Relaxed structures: SnGeSi4

Biaxial strain was applied to SnGeSi4 in the (001) plane. Positive strain is tensile. The atoms and the rest of the lattice relaxed, so that the only stress is the imposed one.

SnGeSi4 (I-4m2), relaxed in LDA (GPAW):
{"group": "I-4m2", "cell": {"a": 3.965, "c": 16.897}, "sites": [["Ge", "2c", 0, 0.5, 0.25], ["Si", "4e", 0, 0, 0.1692], ["Si", "4f", 0, 0.5, 0.593], ["Sn", "2b", 0, 0, 0.5]]}

SnGeSi4 (I-4m2), relaxed in MS2 (VASP):
{"group": "I-4m2", "cell": {"a": 3.975, "c": 17.057}, "sites": [["Ge", "2c", 0, 0.5, 0.25], ["Si", "4e", 0, 0, 0.1696], ["Si", "4f", 0, 0.5, 0.5936], ["Sn", "2b", 0, 0, 0.5]]}

SnGeSi4 (I-4m2), -0.75% biaxial strain in the (001) plane, relaxed in r2SCAN (VASP):
{"group": "I-4m2", "cell": {"a": 3.965, "c": 17.151}, "sites": [["Ge", "2c", 0, 0.5, 0.25], ["Si", "4e", 0, 0, 0.1694], ["Si", "4f", 0, 0.5, 0.5934], ["Sn", "2b", 0, 0, 0.5]]}

SnGeSi4 (I-4m2), -0.75% biaxial strain in the (001) plane, relaxed in PBEsol (Quantum ESPRESSO):
{"group": "I-4m2", "cell": {"a": 3.957, "c": 17.108}, "sites": [["Ge", "2c", 0, 0.5, 0.25], ["Si", "4e", 0, 0, 0.1694], ["Si", "4f", 0, 0.5, 0.5934], ["Sn", "2b", 0, 0, 0.5]]}

SnGeSi4 (I-4m2), -0.75% biaxial strain in the (001) plane, relaxed in LDA (GPAW):
{"group": "I-4m2", "cell": {"a": 3.935, "c": 17.001}, "sites": [["Ge", "2c", 0, 0.5, 0.25], ["Si", "4e", 0, 0, 0.1692], ["Si", "4f", 0, 0.5, 0.593], ["Sn", "2b", 0, 0, 0.5]]}

SnGeSi4 (I-4m2), -0.75% biaxial strain in the (001) plane, relaxed in MS2 (VASP):
{"group": "I-4m2", "cell": {"a": 3.946, "c": 17.153}, "sites": [["Ge", "2c", 0, 0.5, 0.25], ["Si", "4e", 0, 0, 0.1696], ["Si", "4f", 0, 0.5, 0.5937], ["Sn", "2b", 0, 0, 0.5]]}

SnGeSi4 (I-4m2), -1.5% biaxial strain in the (001) plane, relaxed in r2SCAN (VASP):
{"group": "I-4m2", "cell": {"a": 3.935, "c": 17.247}, "sites": [["Ge", "2c", 0, 0.5, 0.25], ["Si", "4e", 0, 0, 0.1694], ["Si", "4f", 0, 0.5, 0.5934], ["Sn", "2b", 0, 0, 0.5]]}

SnGeSi4 (I-4m2), -1.5% biaxial strain in the (001) plane, relaxed in PBEsol (Quantum ESPRESSO):
{"group": "I-4m2", "cell": {"a": 3.928, "c": 17.21}, "sites": [["Ge", "2c", 0, 0.5, 0.25], ["Si", "4e", 0, 0, 0.1694], ["Si", "4f", 0, 0.5, 0.5934], ["Sn", "2b", 0, 0, 0.5]]}

SnGeSi4 (I-4m2), -1.5% biaxial strain in the (001) plane, relaxed in LDA (GPAW):
{"group": "I-4m2", "cell": {"a": 3.905, "c": 17.104}, "sites": [["Ge", "2c", 0, 0.5, 0.25], ["Si", "4e", 0, 0, 0.1692], ["Si", "4f", 0, 0.5, 0.593], ["Sn", "2b", 0, 0, 0.5]]}

SnGeSi4 (I-4m2), -1.5% biaxial strain in the (001) plane, relaxed in MS2 (VASP):
{"group": "I-4m2", "cell": {"a": 3.916, "c": 17.247}, "sites": [["Ge", "2c", 0, 0.5, 0.25], ["Si", "4e", 0, 0, 0.1697], ["Si", "4f", 0, 0.5, 0.5937], ["Sn", "2b", 0, 0, 0.5]]}

SnGeSi4 (I-4m2), -2.25% biaxial strain in the (001) plane, relaxed in r2SCAN (VASP):
{"group": "I-4m2", "cell": {"a": 3.905, "c": 17.34}, "sites": [["Ge", "2c", 0, 0.5, 0.25], ["Si", "4e", 0, 0, 0.1694], ["Si", "4f", 0, 0.5, 0.5934], ["Sn", "2b", 0, 0, 0.5]]}

SnGeSi4 (I-4m2), -2.25% biaxial strain in the (001) plane, relaxed in PBEsol (Quantum ESPRESSO):
{"group": "I-4m2", "cell": {"a": 3.898, "c": 17.312}, "sites": [["Ge", "2c", 0, 0.5, 0.25], ["Si", "4e", 0, 0, 0.1694], ["Si", "4f", 0, 0.5, 0.5934], ["Sn", "2b", 0, 0, 0.5]]}

SnGeSi4 (I-4m2), -2.25% biaxial strain in the (001) plane, relaxed in LDA (GPAW):
{"group": "I-4m2", "cell": {"a": 3.875, "c": 17.208}, "sites": [["Ge", "2c", 0, 0.5, 0.25], ["Si", "4e", 0, 0, 0.1692], ["Si", "4f", 0, 0.5, 0.5931], ["Sn", "2b", 0, 0, 0.5]]}

SnGeSi4 (I-4m2), -2.25% biaxial strain in the (001) plane, relaxed in MS2 (VASP):
{"group": "I-4m2", "cell": {"a": 3.886, "c": 17.338}, "sites": [["Ge", "2c", 0, 0.5, 0.25], ["Si", "4e", 0, 0, 0.1697], ["Si", "4f", 0, 0.5, 0.5937], ["Sn", "2b", 0, 0, 0.5]]}

SnGeSi4 (I-4m2), -2.25% biaxial strain in the (001) plane, other dimensions held, relaxed in r2SCAN (VASP):
{"group": "I-4m2", "cell": {"a": 3.905, "c": 17.054}, "sites": [["Ge", "2c", 0, 0.5, 0.25], ["Si", "4e", 0, 0, 0.1695], ["Si", "4f", 0, 0.5, 0.5936], ["Sn", "2b", 0, 0, 0.5]]}

SnGeSi4 (I-4m2), -2.25% biaxial strain in the (001) plane, other dimensions held, relaxed in PBEsol (Quantum ESPRESSO):
{"group": "I-4m2", "cell": {"a": 3.898, "c": 17.005}, "sites": [["Ge", "2c", 0, 0.5, 0.25], ["Si", "4e", 0, 0, 0.1695], ["Si", "4f", 0, 0.5, 0.5935], ["Sn", "2b", 0, 0, 0.5]]}

SnGeSi4 (I-4m2), -2.25% biaxial strain in the (001) plane, other dimensions held, relaxed in LDA (GPAW):
{"group": "I-4m2", "cell": {"a": 3.875, "c": 16.898}, "sites": [["Ge", "2c", 0, 0.5, 0.25], ["Si", "4e", 0, 0, 0.1692], ["Si", "4f", 0, 0.5, 0.5932], ["Sn", "2b", 0, 0, 0.5]]}

SnGeSi4 (I-4m2), -2.25% biaxial strain in the (001) plane, other dimensions held, relaxed in MS2 (VASP):
{"group": "I-4m2", "cell": {"a": 3.886, "c": 17.054}, "sites": [["Ge", "2c", 0, 0.5, 0.25], ["Si", "4e", 0, 0, 0.1698], ["Si", "4f", 0, 0.5, 0.5938], ["Sn", "2b", 0, 0, 0.5]]}
